Relaxed structures from a DFT study of SnO2 (P42/mnm) with F on 1.04% of the O sites (5.7×10²⁰ cm⁻³); periodic array of neutral dopants, at the undoped r2SCAN lattice

They can include metastable forms, forms that only their symmetry keeps from distorting, and reference structures, such as a clean host or a free molecule. Many lattices were held, and may come from another functional.

A doped cell (1 F, 95 O and 48 Sn atoms), relaxed in r2SCAN on the undoped crystal's lattice:
144
Lattice="-9.5187 9.5187 0 -9.5187 -9.5187 0 9.5187 0 9.6027" pbc="T T T"
F -8.078 -8.078 0
O -10.966 -6.213 0
O -6.246 -6.246 0
Sn -14.274 -4.755 0
Sn -9.521 -4.754 0
Sn -4.765 -4.765 0
O -12.819 -3.301 0
O -8.056 -3.32 0
O -3.323 -3.323 0
O -10.974 -1.455 0
O -6.209 -1.469 0
O -1.506 -1.506 0
O -15.732 -1.447 0
Sn -0.1 -0.1 0
Sn -14.273 -0.002 0
Sn -9.518 0.001 0
Sn -4.762 -0.005 0
O -3.289 1.439 0
O -12.838 1.462 0
O -8.064 1.455 0
O -10.988 3.31 0
O -6.209 3.31 0
Sn -9.524 4.757 0
O -8.08 6.23 0
O -8.588 -5.719 1.59
O -5.701 -3.863 1.606
O -10.434 -3.839 1.604
Sn -11.896 -2.378 1.599
Sn -7.14 -2.382 1.602
Sn -2.407 -2.407 1.613
O -13.358 -0.916 1.604
O -8.595 -0.93 1.598
O -3.838 -0.936 1.6
O -15.237 0.931 1.59
O -10.448 0.924 1.598
O -5.681 0.925 1.597
O -0.894 0.939 1.574
Sn -11.901 2.378 1.602
Sn -7.135 2.383 1.59
Sn -2.38 2.383 1.597
O -13.381 3.817 1.606
O -8.594 3.837 1.597
O -3.829 3.838 1.596
O -10.455 5.68 1.6
O -5.681 5.69 1.596
Sn -7.135 7.139 1.597
O -8.579 8.625 1.574
Sn -7.065 -7.065 1.685
Sn -9.52 -4.764 3.206
Sn -4.742 -4.742 3.22
O -8.062 -3.316 3.202
O -3.302 -3.302 3.218
O -6.212 -1.462 3.2
O -1.45 -1.45 3.187
O -10.969 -1.45 3.195
Sn -14.283 -0.001 3.206
Sn -9.518 0.001 3.197
Sn -4.758 -0.003 3.197
Sn 0.008 0.008 3.198
O -3.293 1.445 3.194
O -12.834 1.457 3.202
O -8.067 1.452 3.182
O 1.47 1.47 3.198
O -10.98 3.307 3.2
O -6.21 3.308 3.187
O -1.444 3.294 3.196
Sn -9.521 4.76 3.197
Sn -4.754 4.765 3.194
O -8.073 6.226 3.194
O -3.298 6.221 3.198
O -6.224 8.075 3.196
O -6.19 -6.19 3.269
Sn -2.38 -7.141 4.804
O -3.822 -5.678 4.814
O -10.442 -3.832 4.802
O -5.678 -3.822 4.814
O -0.923 -3.832 4.8
Sn -11.885 -2.366 4.795
Sn -7.141 -2.38 4.804
Sn -2.366 -2.366 4.808
Sn 2.377 -2.38 4.799
O -13.351 -0.923 4.802
O -8.589 -0.917 4.804
O -3.832 -0.923 4.8
O 0.929 -0.917 4.798
O -10.435 0.929 4.804
O -5.688 0.924 4.795
O -0.917 0.929 4.798
O 3.831 0.924 4.808
Sn -7.145 2.374 4.765
Sn -2.38 2.377 4.799
Sn 2.374 2.374 4.838
O -8.595 3.831 4.795
O -3.822 3.841 4.788
O 0.924 3.831 4.808
O -5.678 5.696 4.788
O -6.19 3.329 6.333
O -3.293 -8.073 6.409
O -6.21 -6.21 6.416
O -1.444 -6.224 6.406
Sn -4.754 -4.754 6.409
Sn -0.001 -4.764 6.397
O -8.073 -3.293 6.409
O -3.298 -3.298 6.405
O 1.457 -3.316 6.401
O -10.969 -1.45 6.416
O 3.307 -1.462 6.402
O -6.224 -1.444 6.406
O -1.45 -1.45 6.407
Sn -9.511 0.008 6.405
Sn -4.764 -0.001 6.397
Sn 0.001 0.001 6.406
Sn 4.76 -0.003 6.405
O -8.049 1.47 6.405
O -3.316 1.457 6.401
O 1.452 1.452 6.42
O -1.462 3.307 6.402
Sn -4.742 4.776 6.382
Sn -0.003 4.76 6.405
O -3.302 6.216 6.385
Sn -7.065 2.454 7.918
O -0.894 -8.579 8.028
Sn -2.38 -7.135 8.005
O -3.829 -5.681 8.006
O 0.931 -5.719 8.013
O 3.817 -3.863 7.997
O -5.681 -3.829 8.006
O -0.916 -3.839 7.999
Sn -7.135 -2.38 8.005
Sn -2.378 -2.378 8.003
Sn 2.378 -2.382 8.001
O -8.579 -0.894 8.028
O -3.839 -0.916 7.999
O 0.924 -0.93 8.004
O 5.68 -0.936 8.003
O -5.719 0.931 8.013
O -0.93 0.924 8.004
O 3.837 0.925 8.005
Sn -2.382 2.378 8.001
Sn 2.383 2.383 8.012
O -3.863 3.817 7.997
O 0.925 3.837 8.005
O -0.936 5.68 8.003
Sn -2.407 7.112 7.989
